Computed properties of MgHfNiCu (F-43m)

The starting structure is a calculated one from the Alexandria database (agm001340802).

Method
VASP relaxed the cell in r2SCAN, with PBE PAW potentials (Mg, Ni, Cu, Hf_pv), a 500 eV cutoff, Gaussian smearing of 0.1 eV. That geometry also served for the hybrid HSE06 (VASP). A copy was also relaxed with PBEsol (VASP) and the machine-learned potential SevenNet-0.

Computing times, on virtual CPUs of a shared Intel Xeon server
Method | k-points | One run
r2SCAN (VASP) | 11×11×11 | not given
r2SCAN (GPAW) | 11×11×11 | 80 s on 8 CPUs
PBEsol (VASP) | 11×11×11 | not given
HSE06 (VASP) | 10×10×10 | not given
SevenNet-0 | n/a | under 1 s on 1 CPU
One run is the wall time to compute the 4-atom cell from scratch, at fixed geometry with those k-points, plus any analysis of its bands, orbitals and charges, which differs between methods. HSE06 (VASP) takes its exact exchange from every second k-point along each axis.

The properties listed below are for a state with no moment on Ni. The Fermi velocity is from interpolated bands, which at times puts it 10 to 20% too low. HSE06 tends to make a metal's bands too wide and its moments too large, so a GGA is often nearer to measurement. The density of states is a broadened average over interpolated bands, and can be 20% or more from the value at the Fermi level itself.

Properties
Formation energy (eV/atom): r2SCAN gives −0.231, PBEsol gives −0.233, SevenNet-0 gives −0.275
Volume per atom (Å³): r2SCAN gives 15.09, PBEsol gives 14.93, SevenNet-0 gives 15.30
Bulk modulus (GPa): PBEsol gives 127, SevenNet-0 gives 126
Density of states at E_F (states/eV per atom): r2SCAN gives 0.65, HSE06 gives 0.55, PBEsol gives 0.72
Shear modulus (GPa): PBEsol gives 53, SevenNet-0 gives 29
Debye temperature from elasticity (K): PBEsol gives 328, SevenNet-0 gives 246
Highest phonon at Γ (cm⁻¹): PBEsol gives 292, SevenNet-0 gives 261
Mean Fermi velocity (10⁵ m/s): r2SCAN gives 4.7, HSE06 gives 5.5, PBEsol gives 4.3

It has no band gap in r2SCAN, and the states at the Fermi level are mainly Ni d and Hf d. It has none in HSE06 either.

Stability
At 0 K, PBEsol finds no imaginary vibration at the zone centre.

Structure
The crystal is cubic (F-43m). Its primitive cell in extended XYZ format, in Å:
4
Lattice="0 3.1136 3.1136 3.1136 0 3.1136 3.1136 3.1136 0" pbc="T T T"
Mg 0 0 0
Ni 4.67 4.67 4.67
Cu 1.557 1.557 1.557
Hf 3.114 3.114 3.114